Relaxed structures: PtPdNi2Si4

Biaxial strain was applied to PtPdNi2Si4 in the (001) plane. Positive strain is tensile. Indices refer to the conventional cell of the ordered crystal (Pm). The atoms and the rest of the lattice relaxed, so that the only stress is the imposed one.

PtPdNi2Si4 (Pm), -2% biaxial strain in the (001) plane, relaxed in PBE (VASP):
{"group": "Pm", "cell": {"a": 5.303, "b": 3.403, "c": 6.002, "beta": 90.02}, "sites": [["Ni", "1a", 0.005, 0, 0.1923], ["Ni", "1b", 0.4947, 0.5, 0.6947], ["Pd", "1b", 0.9906, 0.5, 0.8131], ["Pt", "1a", 0.5089, 0, 0.3115], ["Si", "1a", 0.1812, 0, 0.575], ["Si", "1a", 0.6689, 0, 0.9187], ["Si", "1b", 0.3189, 0.5, 0.0742], ["Si", "1b", 0.8318, 0.5, 0.4204]]}

PtPdNi2Si4 (Pm), -1% biaxial strain in the (001) plane, relaxed in PBE (VASP):
{"group": "Pm", "cell": {"a": 5.357, "b": 3.438, "c": 5.937, "beta": 90.03}, "sites": [["Ni", "1a", 0.0043, 0, 0.1927], ["Ni", "1b", 0.4953, 0.5, 0.6947], ["Pd", "1b", 0.991, 0.5, 0.8137], ["Pt", "1a", 0.5085, 0, 0.3124], ["Si", "1a", 0.1803, 0, 0.5763], ["Si", "1a", 0.6698, 0, 0.9166], ["Si", "1b", 0.3203, 0.5, 0.0753], ["Si", "1b", 0.8305, 0.5, 0.4182]]}

PtPdNi2Si4 (Pm), +1% biaxial strain in the (001) plane, relaxed in PBE (VASP):
{"group": "Pm", "cell": {"a": 5.466, "b": 3.508, "c": 5.813, "beta": 90.05}, "sites": [["Ni", "1a", 0.0022, 0, 0.1935], ["Ni", "1b", 0.4972, 0.5, 0.6947], ["Pd", "1b", 0.9923, 0.5, 0.8152], ["Pt", "1a", 0.5073, 0, 0.314], ["Si", "1a", 0.1787, 0, 0.5788], ["Si", "1a", 0.6713, 0, 0.9125], ["Si", "1b", 0.3233, 0.5, 0.0775], ["Si", "1b", 0.8279, 0.5, 0.4137]]}

PtPdNi2Si4 (Pm), +2% biaxial strain in the (001) plane, relaxed in PBE (VASP):
{"group": "Pm", "cell": {"a": 5.52, "b": 3.542, "c": 5.755, "beta": 90.07}, "sites": [["Ni", "1a", 0.0006, 0, 0.194], ["Ni", "1b", 0.4986, 0.5, 0.6948], ["Pd", "1b", 0.9931, 0.5, 0.8159], ["Pt", "1a", 0.5065, 0, 0.3148], ["Si", "1a", 0.178, 0, 0.5801], ["Si", "1a", 0.672, 0, 0.9104], ["Si", "1b", 0.3248, 0.5, 0.0786], ["Si", "1b", 0.8265, 0.5, 0.4115]]}

PtPdNi2Si4 (Pm), +2% biaxial strain in the (001) plane, other dimensions held, relaxed in PBE (VASP):
{"group": "Pm", "cell": {"a": 5.52, "b": 3.542, "c": 5.874, "beta": 90.04}, "sites": [["Ni", "1a", 0.9996, 0, 0.1951], ["Ni", "1b", 0.4994, 0.5, 0.6962], ["Pd", "1b", 0.9947, 0.5, 0.8136], ["Pt", "1a", 0.5051, 0, 0.3124], ["Si", "1a", 0.1796, 0, 0.5779], ["Si", "1a", 0.6736, 0, 0.9132], ["Si", "1b", 0.3231, 0.5, 0.0773], ["Si", "1b", 0.8249, 0.5, 0.4142]]}
